Relaxed structures: Ca3N2

Films of Ca3N2 were cut with (001) or (100) faces. Each has the bulk's composition, and bare surfaces. The in-plane lattice was held at the bulk's, and all atoms relaxed.

Ca3N2 (C2/m), relaxed in r2SCAN:
{"group": "C2/m", "cell": {"a": 14.871, "b": 3.777, "c": 9.299, "beta": 100.52}, "sites": [["Ca", "2a", 0, 0, 0], ["Ca", "4i", 0.0302, 0, 0.6597], ["Ca", "4i", 0.1268, 0.5, 0.2784], ["Ca", "4i", 0.1722, 0.5, 0.9655], ["Ca", "4i", 0.2096, 0.5, 0.6209], ["N", "4i", 0.0308, 0.5, 0.8115], ["N", "4i", 0.141, 0, 0.4881], ["N", "4i", 0.1826, 0, 0.1305]]}

Ca3N2 (C2/m), relaxed in r2SCAN+D4:
{"group": "C2/m", "cell": {"a": 14.82, "b": 3.769, "c": 9.274, "beta": 100.48}, "sites": [["Ca", "2a", 0, 0, 0], ["Ca", "4i", 0.0299, 0, 0.6595], ["Ca", "4i", 0.127, 0.5, 0.2787], ["Ca", "4i", 0.1722, 0.5, 0.9655], ["Ca", "4i", 0.2094, 0.5, 0.6212], ["N", "4i", 0.0308, 0.5, 0.8114], ["N", "4i", 0.1409, 0, 0.4881], ["N", "4i", 0.1826, 0, 0.1307]]}

The (001) surface of Ca3N2 (C2/m), 15.1 Å film, relaxed in r2SCAN:
25
Lattice="3.7765 0 0 -1.8882 7.4403 0 0 0 27.7481" pbc="T T F"
Ca 0 6.107 6.182
N 1.888 0.798 6.741
N 1.888 5.467 7.663
Ca 0 0.526 7.784
Ca 1.888 2.96 7.81
Ca 0 5.128 9.113
N 0 2.834 9.303
Ca 0 1.006 10.773
Ca 1.888 3.381 11.467
N 1.888 1.069 12.103
N 0 4.073 12.891
Ca 0 6.466 13.255
Ca 0 1.682 13.874
Ca 1.888 4.338 14.493
N 1.888 6.731 14.857
N 1.888 2.295 15.645
Ca 0 7.423 16.281
Ca 0 2.357 16.975
N 0 0.53 18.445
Ca 1.888 5.676 18.636
Ca 1.888 0.404 19.938
Ca 0 2.837 19.964
N 0 5.337 20.085
N 1.888 2.566 21.007
Ca 1.888 4.697 21.566

The (001) surface of Ca3N2 (C2/m), 15.1 Å film, relaxed in PBEsol:
25
Lattice="3.7406 0 0 -1.8703 7.4106 0 0 0 27.7481" pbc="T T F"
Ca 0 6.003 6.17
N 1.87 0.714 6.768
N 1.87 5.374 7.625
Ca 0 0.431 7.819
Ca 1.87 2.888 7.823
Ca 0 5.068 9.093
N 0 2.794 9.298
Ca 0 1.006 10.791
Ca 1.87 3.384 11.503
N 1.87 1.088 12.124
N 0 4.054 12.914
Ca 0 6.439 13.229
Ca 0 1.675 13.874
Ca 1.87 4.321 14.519
N 1.87 6.707 14.834
N 1.87 2.262 15.624
Ca 0 7.377 16.245
Ca 0 2.344 16.957
N 0 0.557 18.45
Ca 1.87 5.693 18.655
Ca 1.87 0.462 19.925
Ca 0 2.919 19.929
N 0 5.387 20.123
N 1.87 2.637 20.98
Ca 1.87 4.757 21.578

The (001) surface of Ca3N2 (C2/m), 15.1 Å film, relaxed in r2SCAN+D4:
25
Lattice="3.7675 0 0 -1.8837 7.4152 0 0 0 27.7481" pbc="T T F"
Ca 0 6.148 6.255
N 1.884 0.871 6.772
Ca 0 0.609 7.819
Ca 1.884 3.026 7.85
N 1.884 5.526 7.753
Ca 0 5.172 9.199
N 0 2.871 9.343
Ca 0 1.007 10.779
Ca 1.884 3.373 11.468
N 1.884 1.059 12.101
N 0 4.061 12.891
Ca 0 6.443 13.261
Ca 0 1.676 13.874
Ca 1.884 4.324 14.487
N 1.884 6.706 14.857
N 1.884 2.293 15.647
Ca 0 7.394 16.28
Ca 0 2.345 16.969
N 0 0.481 18.405
Ca 1.884 5.595 18.55
Ca 1.884 0.327 19.898
Ca 0 2.743 19.929
N 0 5.241 19.995
N 1.884 2.482 20.977
Ca 1.884 4.62 21.493

The (100) surface of Ca3N2 (C2/m), 12.1 Å film, relaxed in r2SCAN:
25
Lattice="9.2966 0 0 0 3.7765 0 0 0 23.8895" pbc="T T F"
Ca 6.824 1.888 6.412
Ca 0.643 1.888 7.005
N 5.319 0 7.052
N 8.588 0 7.266
Ca 4.075 1.888 7.681
Ca 6.565 0 8.98
N 2.016 1.888 9.051
Ca 0.591 0 9.382
Ca 3.638 0 10.044
N 5.452 1.888 10.013
N 8.88 0 11.525
Ca 7.418 1.888 11.538
Ca 1.353 1.888 11.945
N 3.124 0 12.364
Ca 4.585 1.888 12.351
Ca 8.366 0 13.846
N 6.552 1.888 13.877
Ca 2.116 0 14.507
N 0.691 1.888 14.838
Ca 5.438 0 14.909
Ca 7.929 1.888 16.209
N 3.415 0 16.624
N 6.685 0 16.838
Ca 2.064 1.888 16.885
Ca 5.179 1.888 17.478

The (100) surface of Ca3N2 (C2/m), 12.1 Å film, relaxed in PBEsol:
25
Lattice="9.2339 0 0 0 3.7406 0 0 0 23.8895" pbc="T T F"
Ca 6.796 1.87 6.442
Ca 0.653 1.87 7.018
N 5.296 0 7.079
N 8.534 0 7.28
Ca 4.047 1.87 7.691
Ca 6.518 0 8.996
N 2.001 1.87 9.055
Ca 0.576 0 9.391
Ca 3.605 0 10.048
N 5.405 1.87 10.021
N 8.827 0 11.534
Ca 7.368 1.87 11.539
Ca 1.344 1.87 11.945
N 3.096 0 12.356
Ca 4.555 1.87 12.35
Ca 8.318 0 13.841
N 6.518 1.87 13.868
Ca 2.113 0 14.498
N 0.687 1.87 14.835
Ca 5.405 0 14.894
Ca 7.875 1.87 16.198
N 3.389 0 16.61
N 6.627 0 16.811
Ca 2.036 1.87 16.871
Ca 5.126 1.87 17.447
